Computed properties of HfZr2PtSe8 (P2/m)

The starting structure is that of HfSe2 (P-3m1), with 1/2 of the Hf replaced by Zr and 1/4 of the Hf replaced by Pt in one ordered arrangement.

We optimised the atoms and lattice with plane-wave r2SCAN+D3(BJ) in VASP, keeping the symmetry. We then ran the hybrid HSE06+D3(BJ) (VASP) on the result. For comparison we relaxed it with rev-vdW-DF2 (VASP).

Computing times, on virtual CPUs of a shared Intel Xeon server
Method | k-points | One run
r2SCAN+D3(BJ) (VASP) | 4×7×2 | not given
r2SCAN+D3(BJ) (GPAW) | 4×7×2 | 12 min on 8 CPUs
rev-vdW-DF2 (VASP) | 4×7×2 | not given
SCAN (VASP) | 4×7×2 | not given
SCAN+rVV10 (VASP) | 4×7×2 | not given
Hartree-Fock (VASP) | 2×4×1 | not given
HSE06+D3(BJ) (VASP) | 2×4×1 | not given
One run is the wall time to compute the 12-atom cell from scratch, at fixed geometry with those k-points, plus any analysis of its bands, orbitals and charges, which differs between methods.

Spin-orbit coupling is left out of the properties listed below, though the crystal holds Pt.

The crystal is monoclinic (P2/m). Its primitive cell in fractional coordinates:
a, b, c = 6.139, 3.764, 12.546 Å; α, β, γ = 90°, 89°, 90°
Se 0.2799 0.5 0.6513
Se 0.7602 0 0.5722
Se 0.2398 0 0.4278
Se 0.7201 0.5 0.3487
Se 0.2403 0.5 0.1746
Se 0.7418 0 0.0827
Se 0.2582 0 0.9173
Se 0.7597 0.5 0.8254
Zr 0.0208 0 0.7377
Zr 0.9792 0 0.2623
Hf 0 0.5 0
Pt 0 0.5 0.5

Property | r2SCAN+D3(BJ) | HSE06+D3(BJ) | rev-vdW-DF2
Band gap (eV) | 0.70 | 1.04 | 0.29
Formation energy (eV/atom) | −1.250 | n/a | −1.079
Volume per atom (Å³) | 24.16 | n/a | 23.80
Harmonic-mean hole mass (m_e) | 0.32 | n/a | n/a

In r2SCAN+D3(BJ) the gap is indirect; the valence edge is mainly Se p. Hartree-Fock typically makes a semiconductor's gap 5.9 eV too wide. Hartree-Fock in the program VASP disagrees on the band gap, giving 6.32 eV. The tight-binding model GFN1-xTB has no result, as it relaxes the crystal to another structure.